Computed properties of Y4Ru2Zn2BC (P4/mmm)

Y4Ru2Zn2BC was modelled from Y2RuZnC (P4/mmm) by making a 1 + 1 superlattice of C and B (110) planes (on the ordered crystal's own axes).

How was it computed?
Structure relaxed by r2SCAN in our DFT code. Also run on that structure: the hybrid HSE06 (our DFT code). Relaxed separately: PBEsol (our DFT code) and the machine-learned potential MACE-MPA-0.

Computing times, on virtual CPUs of a shared AMD EPYC server
Method | k-points | One run
r2SCAN (our DFT code) | 9×5×5 | 52 s on 1 CPU
r2SCAN (VASP) | 9×5×5 | not given
PBEsol (our DFT code) | 9×5×5 | 29 s on 1 CPU
r2SCAN+SOC (our DFT code) | 9×5×5 | 59 s on 2 CPUs
r2SCAN-L (VASP) | 9×5×5 | not given
HSE06 (our DFT code) | 9×5×5 | 59 s on 8 CPUs
HISS (our DFT code) | 9×5×5 | 92 s on 8 CPUs
MACE-MPA-0 | n/a | under 1 s on 1 CPU
PBEsol+DMFT (w2dynamics) | 10×6×6 | not given
One run is the wall time to compute the 10-atom cell from scratch, at fixed geometry with those k-points, plus any analysis of its bands, orbitals and charges, which differs between methods. DMFT's k-points and times are for primitive cells, which can have fewer atoms, and one run covers its bands and all the iterations of its loop.

A machine-learned potential finds that this structure, once disturbed, distorts and gains at least 28 meV per atom. The formation energy's elemental references include diamond-cubic C. HSE06 tends to make a metal's bands too wide and its moments too large, so a GGA is often nearer to measurement. The density of states is a broadened average over interpolated bands, and can be 20% or more from the value at the Fermi level itself.

Where are the atoms?
The crystal is tetragonal (P4/mmm). Its primitive cell in POSCAR format:
Y4Ru2Zn2BC
1.0
3.8906 0 0
0 7.0873 0
0 0 7.0873
B C Zn Y Ru
1 1 2 4 2
Direct
0.5 0 0
0.5 0.5 0.5
0 0.5 0
0 0 0.5
0.5 0.2533 0.2533
0.5 0.7467 0.7467
0.5 0.7467 0.2533
0.5 0.2533 0.7467
0 0 0
0 0.5 0.5

What does the calculation predict?
Method | Formation energy (eV/atom) | Volume per atom (Å³) | Bulk modulus (GPa) | Density of states within 0.4 eV of E_F (states/eV per atom)
r2SCAN | −0.422 | 19.54 | n/a | 0.44
HSE06 | n/a | n/a | n/a | 0.38
PBEsol | −0.328 | 18.99 | n/a | 0.48
MACE-MPA-0 | −0.341 | 19.89 | 90 | n/a

It has no band gap in r2SCAN. It has none in HSE06 or HISS either. Dynamical mean-field theory (PBEsol+DMFT in w2dynamics; U = 4.7 eV and J = 0.62 eV on Ru d) describes the paramagnet at 600 K. Such results depend on U and J. The paramagnet is a Fermi liquid. It has a mass enhancement of 1.0 and no large unscreened d moment.

What is known of its stability?
At 0 K, PBEsol finds it unstable, with imaginary vibration at the zone centre (down to 58i cm⁻¹).